Relaxed structures: Ga3Al3As4Sb2

One point defect at a time was put into Ga3Al3As4Sb2: Ga-on-Sb antisite (site 2 of 2); Al interstitial; Ga interstitial. The perfect cell has 24 atoms. Its lattice was held, and the atoms relaxed.

Ga3Al3As4Sb2 (Pmm2), relaxed in r2SCAN (our DFT code):
{"group": "Pmm2", "cell": {"a": 4.13, "b": 4.131, "c": 17.469}, "sites": [["Al", "1a", 0, 0, 0.3378], ["Al", "1a", 0, 0, 0.9962], ["Al", "1d", 0.5, 0.5, 0.8372], ["As", "1b", 0, 0.5, 0.2593], ["As", "1b", 0, 0.5, 0.5745], ["As", "1b", 0, 0.5, 0.9167], ["As", "1c", 0.5, 0, 0.4162], ["Ga", "1a", 0, 0, 0.6536], ["Ga", "1d", 0.5, 0.5, 0.1798], ["Ga", "1d", 0.5, 0.5, 0.4955], ["Sb", "1c", 0.5, 0, 0.0886], ["Sb", "1c", 0.5, 0, 0.7447]]}

Ga3Al3As4Sb2 (Pmm2), relaxed in PBEsol (our DFT code):
{"group": "Pmm2", "cell": {"a": 4.124, "b": 4.125, "c": 17.42}, "sites": [["Al", "1a", 0, 0, 0.3378], ["Al", "1a", 0, 0, 0.9962], ["Al", "1d", 0.5, 0.5, 0.8371], ["As", "1b", 0, 0.5, 0.2591], ["As", "1b", 0, 0.5, 0.5746], ["As", "1b", 0, 0.5, 0.9167], ["As", "1c", 0.5, 0, 0.4164], ["Ga", "1a", 0, 0, 0.6535], ["Ga", "1d", 0.5, 0.5, 0.1798], ["Ga", "1d", 0.5, 0.5, 0.4955], ["Sb", "1c", 0.5, 0, 0.0887], ["Sb", "1c", 0.5, 0, 0.7446]]}

Ga3Al3As4Sb2 (Pmm2), relaxed in r2SCAN-L (VASP):
{"group": "Pmm2", "cell": {"a": 4.129, "b": 4.129, "c": 17.465}, "sites": [["Al", "1a", 0, 0, 0.0039], ["Al", "1a", 0, 0, 0.6626], ["Al", "1d", 0.5, 0.5, 0.1628], ["As", "1b", 0, 0.5, 0.5842], ["As", "1c", 0.5, 0, 0.0834], ["As", "1c", 0.5, 0, 0.4251], ["As", "1c", 0.5, 0, 0.7407], ["Ga", "1a", 0, 0, 0.3459], ["Ga", "1d", 0.5, 0.5, 0.5042], ["Ga", "1d", 0.5, 0.5, 0.8205], ["Sb", "1b", 0, 0.5, 0.2547], ["Sb", "1b", 0, 0.5, 0.9119]]}

Ga3Al3As4Sb2 (Pmm2), relaxed in LDA (CP2K):
{"group": "Pmm2", "cell": {"a": 4.093, "b": 4.095, "c": 17.275}, "sites": [["Al", "1a", 0, 0, 0.3376], ["Al", "1a", 0, 0, 0.9964], ["Al", "1d", 0.5, 0.5, 0.8369], ["As", "1b", 0, 0.5, 0.259], ["As", "1b", 0, 0.5, 0.5749], ["As", "1b", 0, 0.5, 0.9167], ["As", "1c", 0.5, 0, 0.4162], ["Ga", "1a", 0, 0, 0.6541], ["Ga", "1d", 0.5, 0.5, 0.1792], ["Ga", "1d", 0.5, 0.5, 0.4957], ["Sb", "1c", 0.5, 0, 0.0884], ["Sb", "1c", 0.5, 0, 0.745]]}

A neutral Ga-on-Sb antisite (site 2 of 2) in Ga3Al3As4Sb2 (Pmm2), 24-atom cell, spin-polarized, relaxed in r2SCAN (our DFT code):
24
Lattice="-4.1312 4.1299 0 4.1312 4.1299 0 0 -4.1299 -17.4688" pbc="T T T"
Al 0 0.104 -17.388
Al 0 4.026 -17.388
As -2.066 0 -16.003
As 2.066 0 -16.003
Al -2.077 2.065 -14.617
Al 2.077 2.065 -14.617
Sb 0 -2.065 -12.994
Sb 0 2.065 -13.012
Ga 0 0.006 -11.411
Ga 0 4.123 -11.411
As -2.066 0 -10.036
As 2.066 0 -10.036
Ga -2.071 2.065 -8.655
Ga 2.071 2.065 -8.655
As 0 2.065 -7.289
As 0 6.195 -7.271
Al 0 0.011 -5.907
Al 0 4.118 -5.907
As -2.066 4.13 -4.535
As 2.066 4.13 -4.535
Ga -2.198 2.065 -3.138
Ga 2.198 2.065 -3.138
Sb 0 2.065 -1.572
Ga 0 6.195 -1.578

A neutral Ga-on-Sb antisite (site 2 of 2) in Ga3Al3As4Sb2 (Pmm2), 24-atom cell, spin-polarized, relaxed in PBEsol (our DFT code):
24
Lattice="-4.1252 4.1237 0 4.1252 4.1237 0 0 -4.1237 -17.4195" pbc="T T T"
Al 0 0.107 -17.348
Al 0 4.017 -17.348
As -2.063 0 -15.963
As 2.063 0 -15.963
Al -2.074 2.062 -14.58
Al 2.074 2.062 -14.58
Sb 0 -2.062 -12.957
Sb 0 2.062 -12.976
Ga 0 0.007 -11.378
Ga 0 4.117 -11.378
As -2.063 0 -10.008
As 2.063 0 -10.008
Ga -2.069 2.062 -8.63
Ga 2.069 2.062 -8.63
As 0 2.062 -7.269
As 0 6.186 -7.25
Al 0 0.011 -5.885
Al 0 4.113 -5.885
As -2.063 4.124 -4.513
As 2.063 4.124 -4.513
Ga -2.194 2.062 -3.12
Ga 2.194 2.062 -3.12
Sb 0 2.062 -1.571
Ga 0 6.186 -1.579

A neutral Ga-on-Sb antisite (site 2 of 2) in Ga3Al3As4Sb2 (Pmm2), 24-atom cell, spin-polarized, relaxed in LDA (CP2K):
24
Lattice="-4.0947 4.0933 0 4.0947 4.0933 0 0 -4.0933 -17.2753" pbc="T T T"
Al 0 0.105 -17.213
Al 0 3.989 -17.213
As -2.047 0 -15.834
As 2.047 0 -15.834
Al -2.058 2.047 -14.458
Al 2.058 2.047 -14.458
Sb 0 -2.047 -12.858
Sb 0 2.047 -12.877
Ga 0 0.006 -11.295
Ga 0 4.087 -11.295
As -2.047 0 -9.93
As 2.047 0 -9.93
Ga -2.053 2.047 -8.56
Ga 2.053 2.047 -8.56
As 0 2.047 -7.203
As 0 6.14 -7.185
Al 0 0.011 -5.83
Al 0 4.083 -5.83
As -2.047 4.093 -4.47
As 2.047 4.093 -4.47
Ga -2.177 2.047 -3.08
Ga 2.177 2.047 -3.08
Sb 0 2.047 -1.554
Ga 0 6.14 -1.56

A neutral Al interstitial in Ga3Al3As4Sb2 (Pmm2), 24-atom cell, relaxed in r2SCAN (our DFT code):
25
Lattice="-4.1312 4.1299 0 4.1312 4.1299 0 0 -4.1299 -17.4688" pbc="T T T"
As -2.066 0 -16.072
As 2.066 0 -16.129
Al 2.066 2.024 -14.72
Al -2.066 2.106 -14.72
Sb 0 -2.065 -13.011
Sb 0 2.065 -13.011
Al -2.066 0 -12.873
Ga 0.184 0 -11.282
Ga -0.184 4.13 -11.282
As -2.066 0 -10.11
As 2.066 0 -9.812
Ga -2.066 1.996 -8.595
Ga 2.066 2.134 -8.595
As 0 2.065 -7.244
As 0 6.195 -7.244
Al 0.022 0 -5.891
Al -0.022 4.13 -5.891
As 2.066 4.13 -4.572
As -2.066 4.13 -4.53
Ga -2.066 2.051 -3.184
Ga 2.066 2.079 -3.184
Sb 0 2.065 -1.602
Sb 0 6.195 -1.602
Al -4.118 4.13 -0.01
Al -0.013 4.13 -0.01

A neutral Al interstitial in Ga3Al3As4Sb2 (Pmm2), 24-atom cell, relaxed in PBEsol (our DFT code):
25
Lattice="-4.1252 4.1237 0 4.1252 4.1237 0 0 -4.1237 -17.4195" pbc="T T T"
As 2.063 0 -16.133
As -2.063 0 -15.986
Al 2.063 1.981 -14.692
Al -2.063 2.143 -14.692
Sb 0 -2.062 -12.972
Sb 0 2.062 -12.972
Al -2.063 0 -12.866
Ga 0.197 0 -11.239
Ga -0.197 4.124 -11.239
As -2.063 0 -10.096
As 2.063 0 -9.745
Ga -2.063 1.971 -8.563
Ga 2.063 2.152 -8.563
As 0 2.062 -7.221
As 0 6.186 -7.221
Al 0.034 0 -5.873
Al -0.034 4.124 -5.873
As 2.063 4.124 -4.573
As -2.063 4.124 -4.496
Ga -2.063 2.034 -3.177
Ga 2.063 2.09 -3.177
Sb 0 2.062 -1.6
Sb 0 6.186 -1.6
Al -4.083 4.124 -0.014
Al -0.043 4.124 -0.014

A neutral Al interstitial in Ga3Al3As4Sb2 (Pmm2), 24-atom cell, relaxed in r2SCAN-L (VASP):
25
Lattice="-4.1288 4.129 0 4.1288 4.129 0 0 -4.129 -17.4652" pbc="T T T"
As -2.064 0 -16.081
As 2.064 0 -16.124
Al 2.064 2.032 -14.725
Al -2.064 2.097 -14.725
Sb 0 -2.064 -13.033
Sb 0 2.064 -13.033
Al -2.064 0 -12.879
Ga 0.197 0 -11.303
Ga -0.197 4.129 -11.303
As -2.064 0 -10.121
As 2.064 0 -9.799
Ga -2.064 1.987 -8.588
Ga 2.064 2.142 -8.588
As 0 2.064 -7.224
As 0 6.193 -7.224
Al 0.024 0 -5.878
Al -0.024 4.129 -5.878
As 2.064 4.129 -4.571
As -2.064 4.129 -4.518
Ga -2.064 2.043 -3.172
Ga 2.064 2.086 -3.172
Sb 0 2.064 -1.589
Sb 0 6.193 -1.589
Al -4.12 4.129 -0.01
Al -0.009 4.129 -0.01

A neutral Al interstitial in Ga3Al3As4Sb2 (Pmm2), 24-atom cell, relaxed in LDA (CP2K):
25
Lattice="-4.0947 4.0933 0 4.0947 4.0933 0 0 -4.0933 -17.2753" pbc="T T T"
As 2.047 0 -15.989
As -2.047 0 -15.859
Al 2.047 1.972 -14.561
Al -2.047 2.121 -14.561
Sb 0 -2.047 -12.874
Sb 0 2.047 -12.874
Al -2.047 0 -12.766
Ga 0.19 0 -11.162
Ga -0.19 4.093 -11.162
As -2.047 0 -10.011
As 2.047 0 -9.68
Ga -2.047 1.962 -8.497
Ga 2.047 2.132 -8.497
As 0 2.047 -7.156
As 0 6.14 -7.156
Al 0.032 0 -5.819
Al -0.032 4.093 -5.819
As -2.047 4.093 -4.458
As 2.047 4.093 -4.53
Ga -2.047 2.02 -3.141
Ga 2.047 2.073 -3.141
Sb 0 2.047 -1.58
Sb 0 6.14 -1.58
Al -4.058 4.093 -0.016
Al -0.037 4.093 -0.016

A neutral Ga interstitial in Ga3Al3As4Sb2 (Pmm2), 24-atom cell, relaxed in r2SCAN (our DFT code):
25
Lattice="-4.1312 4.1299 0 4.1312 4.1299 0 0 -4.1299 -17.4688" pbc="T T T"
As -2.066 0 -16.071
As 2.066 0 -16.129
Al 2.066 2.009 -14.72
Al -2.066 2.121 -14.72
Sb 0 -2.065 -13.006
Ga -2.066 0 -12.987
Sb 0 2.065 -13.006
Ga 0.134 0 -11.281
Ga -0.134 4.13 -11.281
As -2.066 0 -10.057
As 2.066 0 -9.85
Ga -2.066 2.015 -8.587
Ga 2.066 2.115 -8.587
As 0 2.065 -7.235
As 0 6.195 -7.235
Al 0.015 0 -5.885
Al -0.015 4.13 -5.885
As 2.066 4.13 -4.558
As -2.066 4.13 -4.527
Ga -2.066 2.054 -3.179
Ga 2.066 2.076 -3.179
Sb 0 2.065 -1.597
Sb 0 6.195 -1.597
Al -4.117 4.13 -0.007
Al -0.015 4.13 -0.007

A neutral Ga interstitial in Ga3Al3As4Sb2 (Pmm2), 24-atom cell, relaxed in PBEsol (our DFT code):
25
Lattice="-4.1252 4.1237 0 4.1252 4.1237 0 0 -4.1237 -17.4195" pbc="T T T"
As 2.063 0 -16.11
As -2.063 0 -16.003
Al 2.063 1.988 -14.685
Al -2.063 2.136 -14.685
Sb 0 -2.062 -12.966
Sb 0 2.062 -12.966
Ga -2.063 0 -12.947
Ga 0.151 0 -11.244
Ga -0.151 4.124 -11.244
As -2.063 0 -10.048
As 2.063 0 -9.792
Ga -2.063 1.994 -8.561
Ga 2.063 2.13 -8.561
As 0 2.062 -7.217
As 0 6.186 -7.217
Al 0.024 0 -5.869
Al -0.024 4.124 -5.869
As 2.063 4.124 -4.555
As -2.063 4.124 -4.502
Ga -2.063 2.042 -3.173
Ga 2.063 2.081 -3.173
Sb 0 2.062 -1.596
Sb 0 6.186 -1.596
Al -4.095 4.124 -0.009
Al -0.031 4.124 -0.009

A neutral Ga interstitial in Ga3Al3As4Sb2 (Pmm2), 24-atom cell, relaxed in r2SCAN-L (VASP):
25
Lattice="-4.1288 4.129 0 4.1288 4.129 0 0 -4.129 -17.4652" pbc="T T T"
As -2.064 0 -16.085
As 2.064 0 -16.14
Al 2.064 2.012 -14.741
Al -2.064 2.117 -14.741
Sb 0 -2.064 -13.03
Ga -2.064 0 -12.99
Sb 0 2.064 -13.03
Ga 0.145 0 -11.287
Ga -0.145 4.129 -11.287
As -2.064 0 -10.055
As 2.064 0 -9.826
Ga -2.064 2.005 -8.569
Ga 2.064 2.124 -8.569
As 0 2.064 -7.21
As 0 6.193 -7.21
Al 0.019 0 -5.87
Al -0.019 4.129 -5.87
As 2.064 4.129 -4.558
As -2.064 4.129 -4.515
Ga -2.064 2.045 -3.171
Ga 2.064 2.084 -3.171
Sb 0 2.064 -1.59
Sb 0 6.193 -1.59
Al -4.117 4.129 -0.014
Al -0.012 4.129 -0.014

A neutral Ga interstitial in Ga3Al3As4Sb2 (Pmm2), 24-atom cell, relaxed in LDA (CP2K):
25
Lattice="-4.0947 4.0933 0 4.0947 4.0933 0 0 -4.0933 -17.2753" pbc="T T T"
As 2.047 0 -15.97
As -2.047 0 -15.878
Al 2.047 1.977 -14.558
Al -2.047 2.116 -14.558
Sb 0 -2.047 -12.865
Ga -2.047 0 -12.85
Sb 0 2.047 -12.865
Ga 0.146 0 -11.163
Ga -0.146 4.093 -11.163
As -2.047 0 -9.965
As 2.047 0 -9.722
Ga -2.047 1.983 -8.492
Ga 2.047 2.111 -8.492
As 0 2.047 -7.151
As 0 6.14 -7.151
Al 0.023 0 -5.816
Al -0.023 4.093 -5.816
As -2.047 4.093 -4.463
As 2.047 4.093 -4.514
Ga -2.047 2.028 -3.137
Ga 2.047 2.066 -3.137
Sb 0 2.047 -1.576
Sb 0 6.14 -1.576
Al -4.068 4.093 -0.012
Al -0.027 4.093 -0.012
